Computed properties of CdAl2Se2Te2 (Ama2)

This crystal was modelled from CdAl2Se2Te2 (C2; itself made from CdIn2Te4 by substitution) by rearranging the Al and Cd atoms into a pattern of space group C2.

Method
PBEsol: plane-wave DFT (VASP), gave the structure
HSE06@PBE: hybrid DFT (GPAW), at the PBEsol geometry
PET-OMAD-S: machine-learned potential, relaxed for itself

Computing times, on virtual CPUs of a shared server
Method | k-points | One run
PBEsol (VASP) | 4×4×3 | not given
MS2 (GPAW) | 4×4×3 | 5.9 min on 4 CPUs
HSE06@PBE (GPAW) | 2×2×2 | 74 s on 4 CPUs
PET-OMAD-S | n/a | under 1 s on 1 CPU
One run is the wall time to compute the 14-atom cell from scratch, at fixed geometry with those k-points, plus any analysis of its bands, orbitals and charges, which differs between methods.

Spin-orbit coupling is left out of the properties listed below, though the crystal holds Te.

Structure
data_CdAl2Se2Te2
_symmetry_space_group_name_H-M 'Ama2'
_symmetry_Int_Tables_number 40
_cell_length_a 8.252
_cell_length_b 8.581
_cell_length_c 11.348
_cell_angle_alpha 90
_cell_angle_beta 90
_cell_angle_gamma 90
loop_
_atom_site_label
_atom_site_fract_x
_atom_site_fract_y
_atom_site_fract_z
Al1 0 0 0.9944
Cd1 0 0 0.5167
Al2 0.25 0.2585 0.2395
Se1 0.25 0.0105 0.1223
Se2 0.25 0.0077 0.6547
Te1 0.0202 0.2487 0.8612

Al has 2 Se at 2.35 to 2.52 and 2 Te at 2.62 Å; Cd has 2 Se at 2.59 and 2 Te at 2.79 Å.

Properties
Property | Method and value
Band gap (eV) | PBEsol gives 0.58, HSE06@PBE gives 1.37
Formation energy (eV/atom) | PBEsol gives −0.530, PET-OMAD-S gives −0.533
Volume per atom (Å³) | PBEsol gives 28.70, PET-OMAD-S gives 28.61
Bulk modulus (GPa) | PET-OMAD-S gives 33
Harmonic-mean electron mass (m_e) | PBEsol gives 0.210
Harmonic-mean hole mass (m_e) | PBEsol gives 0.28

In PBEsol the gap is direct in this ordered cell; the valence edge is mainly Te p and Se p.

Stability
At 0 K, PET-OMAD-S finds no imaginary vibration at the zone centre. In PBEsol another ordering, of space group C2, lies 46 meV/atom lower.